Computed properties of CsAgAsCl6 (C2)

This crystal was built from KAgBiCl6 (C2) by replacing Bi by As, then replacing K by Cs.

Method
Our DFT code relaxed the cell in r2SCAN, with our DFT code's soft PAW datasets, plane waves to 500 eV, Gaussian smearing of 0.1 eV. A copy was also relaxed with the hybrid HSE06 (our DFT code), PBEsol (our DFT code) and the machine-learned potential SevenNet-l3i5.

Computing times, on virtual CPUs of a shared AMD EPYC server
Method | k-points | One run
r2SCAN (our DFT code) | 5×5×5 | 2 min on 1 CPU
PBEsol (our DFT code) | 5×5×5 | 53 s on 1 CPU
r2SCAN+SOC (our DFT code) | 5×5×5 | 1.7 min on 2 CPUs
TM (VASP) | 5×5×5 | not given
HSE06 (our DFT code) | 5×5×5 | 77 s on 6 CPUs
SevenNet-l3i5 | n/a | under 1 s on 1 CPU
One run is the wall time to compute the 9-atom cell from scratch, at fixed geometry with those k-points, plus any analysis of its bands, orbitals and charges, which differs between methods.

HSE06 tends to make a metal's bands too wide and its moments too large, so a GGA is often nearer to measurement. The density of states is a broadened average over interpolated bands, and can be 20% or more from the value at the Fermi level itself. A review of the runs doubts the density of states, as the average over energy may be far from the value at the Fermi level itself, and can even change the other way.

Structure
The crystal is monoclinic (C2). Its primitive cell in extended XYZ format, in Å:
9
Lattice="3.5399 -5.7249 -0.0144 3.5399 5.7249 -0.0144 -0.496 0 7.5189" pbc="T T T"
Cl 3.924 -0.258 5.378
Cl 2.659 -0.258 2.112
Cl 4.166 3.434 5.252
Cl 2.417 3.434 2.238
Cl 1.061 1.987 4.938
Cl 5.523 1.987 2.553
Cs 3.54 -5.493 -0.014
Ag 3.292 -1.968 3.745
As 3.292 1.949 3.745

Stability
At 0 K, r2SCAN finds no imaginary vibration at the zone centre, though SevenNet-l3i5 finds it unstable, with imaginary vibration in a supercell of 72 atoms (down to 42i cm⁻¹).

Properties
Property | r2SCAN | HSE06 | PBEsol | SevenNet-l3i5
Formation energy (eV/atom) | −1.017 | −0.880 | −0.917 | −0.929
Volume per atom (Å³) | 33.85 | 34.73 | 32.56 | 34.31
Bulk modulus (GPa) | n/a | n/a | 12 | n/a
Density of states at E_F (states/eV per atom) | 0.58 | 0.49 | 0.57 | n/a
Shear modulus (GPa) | n/a | n/a | 3 | n/a
Debye temperature from elasticity (K) | n/a | n/a | 113 | n/a

It has no band gap in r2SCAN, and the states at the Fermi level are mainly Cl p and Ag d. It has none in HSE06 either. The hybrid HSE06 in the program VASP has no result, as it failed a test of convergence.